Ho12Mn2Pb3 (I4/mmm)

The starting structure is that of Lu12Fe2Pb3 (I4/mmm), with Lu replaced by Ho, and Fe replaced by Mn.

VASP relaxed the atoms and the lattice in PBE, with PBE PAW potentials (Mn_pv, Ho_3, Pb_d), a 520 eV cutoff, Gaussian smearing of 0.1 eV and 4×4×4 k-points along the computed cell's own vectors. The spins are collinear and spin–orbit coupling is left out, so no moment has an orbital part. An atom's moment is the part within a sphere round it, so the atoms' moments needn't add up to the cell's. In a test, a search of spin orders like the one below ended with antiparallel spins for three in four known antiferromagnets, and with parallel ones for seven in eight ferromagnets.

Computing times, on virtual CPUs of a shared server
Method | k-points | Work | Runs | Total CPU time
PBE (VASP) | 4×4×4 | 1 cell of 17 atoms, relaxed | 5 | 7.5 h
A total includes any relaxation, mostly from another method's geometry, and further runs for band edges, spin states, other properties or references, whose cells and meshes can differ.

The 4f electrons of Ho are frozen in the core, as in Ho³⁺, so no computed moment includes theirs. By Hund's rules the free ion has 10 μB, from spin and orbit together, and a crystal's field can lower that. The PBE formation energy is against the pure elements, each relaxed by the same method, and has no fitted corrections. In a test on known compounds, such values lay typically 0.05 eV per atom from measured enthalpies, and over 0.18 in one case of ten. It doesn't show whether the crystal is stable against other compounds.

The crystal is tetragonal (I4/mmm). Its 17-atom cell in fractional coordinates:
a, b, c = 8.48, 8.48, 8.48 Å; α, β, γ = 110.53°, 110.53°, 107.37°
Mn 0.397 0.397 0
Mn 0.603 0.603 0
Ho 0.3032 0.3032 0.6064
Ho 0.6968 0.6968 0.3936
Ho 0.3032 0.6968 0
Ho 0.6968 0.3032 0
Ho 0.4596 0.2151 0.2446
Ho 0.5404 0.7849 0.7554
Ho 0.9705 0.2151 0.7554
Ho 0.2151 0.9705 0.7554
Ho 0.0295 0.7849 0.2446
Ho 0.7849 0.0295 0.2446
Ho 0.2151 0.4596 0.2446
Ho 0.7849 0.5404 0.7554
Pb 0 0 0
Pb 0.5 0 0.5
Pb 0 0.5 0.5

Spin moments in μB, without the 4f electrons of Ho, in the same order of atoms:
PBE: 0.00 0.00 0.00 0.00 0.00 0.00 0.00 0.00 0.00 0.00 0.00 0.00 0.00 0.00 0.00 0.00 0.00

Net spin moment of the 17-atom cell, without the 4f electrons of Ho: PBE gives 0.00 μB
Formation energy: PBE gives −0.203 eV/atom
Volume: PBE gives 27.59 Å³ per atom

In PBE the state given has no atom with a moment of 0.1 μB or more, and no gap or one of under 0.1 eV. Its spins started with sizes of 4 μB on Mn. The crystal was first relaxed from a start with parallel spins, and one other pattern of signs was then tried at that geometry. The first state is the one given. The other had no atom with a moment of 0.1 μB or more, with a net moment of 0.00 μB for this cell, and lay within 1 meV per atom of Mn of it, above or below. So small a difference leaves the true order open. The relaxation kept the symmetry of the atoms and their starting spins. Any distortions of under 0.02 Å were then averaged out.